Relaxed structures: HfSe3

In a sheet of HfSe3, one Se atom in 48 (3-fold site) was replaced by S or I. All runs used one cell of 64 atoms, in which the atoms and the in-plane lattice relaxed.

S substituting for Se (3-fold site) in a sheet of HfSe3, 1 in 48, relaxed in r2SCAN:
64
Lattice="7.4822 -10.8977 0 7.4822 10.8977 0 0 0 19.3147" pbc="T T F"
Se 2.806 -1.951 6.549
Se 10.288 -1.89 6.531
Se 10.288 3.618 6.476
Se 6.545 -7.394 6.588
Se 6.512 -5.039 6.557
Se 10.288 -5.014 6.579
Se 6.552 -1.947 6.58
Se 2.806 0.406 6.572
Se 6.546 0.408 6.558
Se 14.03 0.408 6.558
Se 10.288 0.462 6.621
Se 2.806 3.529 6.556
Se 6.549 3.504 6.588
Se 6.582 5.858 6.557
Se 6.542 8.951 6.58
S 10.288 5.822 6.8
Hf 4.665 -6.209 8.199
Hf 8.413 -6.202 8.181
Hf 0.939 -0.768 8.179
Hf 4.673 -0.768 8.179
Hf 8.416 -0.755 8.189
Hf 12.161 -0.755 8.189
Hf 4.681 4.696 8.181
Hf 8.429 4.689 8.199
Se 8.417 -8.934 9.155
Se 4.675 -3.487 9.167
Se 8.417 -3.482 9.157
Se 12.159 -3.482 9.157
Se 4.677 1.964 9.155
Se 8.422 1.968 9.165
Se 12.155 1.968 9.165
Se 8.419 7.411 9.167
Se 10.288 -6.21 10.141
Se 2.806 -0.765 10.145
Se 6.543 -0.759 10.147
Se 14.033 -0.759 10.147
Se 6.549 -6.204 10.151
Se 10.288 -0.764 10.151
Se 6.545 4.693 10.151
Se 10.288 4.674 10.172
Hf 6.549 -8.934 11.121
Hf 2.806 -3.487 11.131
Hf 6.549 -3.485 11.125
Hf 10.288 -3.487 11.12
Hf 2.806 1.963 11.116
Hf 6.545 1.964 11.121
Hf 10.288 1.96 11.134
Hf 6.545 7.413 11.125
Se 8.42 -7.756 12.733
Se 4.679 -4.661 12.745
Se 8.42 -4.663 12.739
Se 4.678 -2.306 12.742
Se 8.42 -2.308 12.738
Se 12.156 -2.308 12.738
Se 0.938 0.787 12.736
Se 4.674 0.787 12.736
Se 8.412 0.783 12.742
Se 12.164 0.783 12.742
Se 4.674 3.142 12.733
Se 8.413 3.137 12.746
Se 12.163 3.137 12.746
Se 4.674 6.235 12.739
Se 8.415 6.237 12.745
Se 8.416 8.591 12.742

S substituting for Se (3-fold site) in a sheet of HfSe3, 1 in 48, relaxed in PBEsol:
64
Lattice="7.3898 -10.6359 0 7.3898 10.6359 0 0 0 19.3147" pbc="T T F"
Se 10.161 -1.857 6.52
Se 10.161 3.515 6.468
Se 6.462 -7.275 6.629
Se 6.437 -4.889 6.563
Se 10.161 -4.831 6.634
Se 6.472 -1.959 6.622
Se 2.771 -1.939 6.553
Se 2.771 0.449 6.61
Se 6.466 0.427 6.563
Se 13.855 0.427 6.563
Se 2.771 3.422 6.551
Se 6.47 3.361 6.629
Se 6.495 5.747 6.563
Se 6.46 8.677 6.622
Se 10.161 0.522 6.684
S 10.161 5.74 6.842
Hf 4.609 -6.059 8.194
Hf 8.309 -6.056 8.179
Hf 0.928 -0.751 8.174
Hf 4.615 -0.751 8.174
Hf 8.311 -0.738 8.187
Hf 12.011 -0.738 8.187
Hf 4.623 4.579 8.179
Hf 8.323 4.577 8.194
Se 8.313 -8.721 9.145
Se 8.314 -3.399 9.15
Se 12.008 -3.399 9.15
Se 4.619 1.915 9.145
Se 4.62 -3.404 9.16
Se 8.317 1.92 9.159
Se 12.005 1.92 9.159
Se 8.312 7.232 9.16
Se 10.161 -6.065 10.15
Se 6.469 -6.055 10.159
Se 2.771 -0.75 10.153
Se 6.461 -0.739 10.155
Se 10.161 -0.748 10.161
Se 13.861 -0.739 10.155
Se 6.464 4.581 10.159
Se 10.161 4.561 10.178
Hf 6.469 -8.717 11.124
Hf 2.771 -3.405 11.133
Hf 6.468 -3.399 11.129
Hf 10.161 -3.404 11.124
Hf 2.771 1.914 11.118
Hf 6.463 1.918 11.124
Hf 10.161 1.911 11.138
Hf 6.464 7.236 11.129
Se 8.317 -7.527 12.711
Se 4.621 -4.595 12.72
Se 8.316 -4.596 12.715
Se 4.62 -2.209 12.719
Se 8.316 -2.21 12.717
Se 12.006 -2.21 12.717
Se 0.927 0.723 12.711
Se 4.616 0.723 12.711
Se 8.307 0.72 12.718
Se 12.015 0.72 12.718
Se 4.615 3.109 12.711
Se 8.309 3.105 12.723
Se 12.013 3.105 12.723
Se 4.616 6.04 12.715
Se 8.311 6.041 12.72
Se 8.312 8.427 12.719

I substituting for Se (3-fold site) in a sheet of HfSe3, 1 in 48, relaxed in r2SCAN:
64
Lattice="7.4924 -10.8648 0 7.4924 10.8648 0 0 0 19.3147" pbc="T T F"
I 10.302 6.066 6.236
Se 2.81 -1.859 6.508
Se 6.577 -7.387 6.578
Se 6.564 -5.033 6.581
Se 10.302 -4.942 6.608
Se 10.302 -1.985 6.603
Se 6.553 -1.932 6.572
Se 6.563 0.42 6.551
Se 14.041 0.42 6.551
Se 10.302 0.51 6.6
Se 2.81 0.569 6.637
Se 2.81 3.484 6.573
Se 6.535 3.478 6.578
Se 6.547 5.831 6.581
Se 6.558 8.933 6.572
Se 10.302 3.305 6.711
Hf 4.724 -6.233 8.202
Hf 8.458 -6.188 8.185
Hf 8.447 -0.755 8.167
Hf 12.157 -0.755 8.167
Hf 0.943 -0.732 8.167
Hf 4.676 -0.732 8.167
Hf 8.388 4.632 8.202
Hf 4.654 4.676 8.185
Se 4.68 -3.484 9.142
Se 8.431 7.38 9.142
Se 8.423 -8.901 9.188
Se 8.426 -3.476 9.173
Se 12.178 -3.476 9.173
Se 8.41 1.947 9.191
Se 12.194 1.947 9.191
Se 4.688 1.964 9.188
Se 2.81 -0.763 10.14
Se 6.553 -0.76 10.138
Se 14.051 -0.76 10.138
Se 10.302 4.685 10.124
Se 6.56 -6.207 10.154
Se 10.302 -6.192 10.169
Se 10.302 -0.754 10.154
Se 6.552 4.658 10.154
Hf 2.81 -3.477 11.109
Hf 6.551 -3.474 11.117
Hf 10.302 -3.472 11.131
Hf 2.81 1.951 11.141
Hf 10.302 1.951 11.137
Hf 6.561 7.391 11.117
Hf 6.563 -8.92 11.155
Hf 6.548 1.945 11.155
Se 4.677 -4.655 12.73
Se 8.421 -4.651 12.74
Se 4.677 -2.301 12.727
Se 8.421 -2.298 12.739
Se 12.183 -2.298 12.739
Se 4.691 6.213 12.74
Se 8.434 6.21 12.73
Se 8.434 8.564 12.727
Se 8.435 -7.739 12.769
Se 0.942 0.77 12.763
Se 4.677 0.77 12.763
Se 8.434 0.778 12.762
Se 12.17 0.778 12.762
Se 4.677 3.126 12.769
Se 8.433 3.134 12.752
Se 12.171 3.134 12.752

I substituting for Se (3-fold site) in a sheet of HfSe3, 1 in 48, relaxed in PBEsol:
64
Lattice="7.3974 -10.6216 0 7.3974 10.6216 0 0 0 19.3147" pbc="T T F"
I 10.171 5.937 6.295
Se 2.774 -1.844 6.515
Se 6.498 -7.274 6.62
Se 6.477 -4.887 6.586
Se 10.171 -4.76 6.636
Se 10.171 -2.017 6.631
Se 6.465 -1.945 6.613
Se 6.484 0.439 6.56
Se 13.859 0.439 6.56
Se 10.171 0.534 6.616
Se 6.447 3.348 6.62
Se 2.774 3.353 6.601
Se 6.469 5.735 6.586
Se 6.481 8.676 6.613
Se 2.774 0.621 6.658
Se 10.171 3.188 6.722
Hf 4.665 -6.094 8.2
Hf 8.352 -6.044 8.178
Hf 0.932 -0.711 8.163
Hf 4.617 -0.711 8.163
Hf 8.339 -0.747 8.164
Hf 12.004 -0.747 8.164
Hf 8.28 4.528 8.2
Hf 4.594 4.578 8.178
Se 4.622 -3.402 9.133
Se 8.324 7.22 9.133
Se 8.312 -8.698 9.181
Se 8.315 -3.398 9.168
Se 12.028 -3.398 9.168
Se 4.633 1.924 9.181
Se 8.299 1.897 9.182
Se 12.044 1.897 9.182
Se 2.774 -0.742 10.147
Se 6.47 -0.741 10.148
Se 13.873 -0.741 10.148
Se 10.171 4.574 10.133
Se 6.478 -6.065 10.164
Se 10.171 -6.051 10.177
Se 10.171 -0.739 10.16
Se 6.467 4.557 10.164
Hf 2.774 -3.399 11.109
Hf 6.466 -3.397 11.122
Hf 10.171 -3.394 11.133
Hf 2.774 1.91 11.143
Hf 10.171 1.91 11.134
Hf 6.479 7.224 11.122
Hf 6.48 -8.717 11.161
Hf 6.466 1.904 11.161
Se 8.33 -7.515 12.74
Se 4.615 -4.589 12.712
Se 8.315 -4.585 12.722
Se 4.616 -2.201 12.695
Se 8.314 -2.199 12.708
Se 12.029 -2.199 12.708
Se 0.93 0.717 12.746
Se 4.618 0.717 12.746
Se 8.331 0.723 12.741
Se 12.012 0.723 12.741
Se 4.615 3.106 12.74
Se 8.327 3.112 12.722
Se 12.016 3.112 12.722
Se 4.631 6.036 12.722
Se 8.33 6.033 12.712
Se 8.33 8.42 12.695
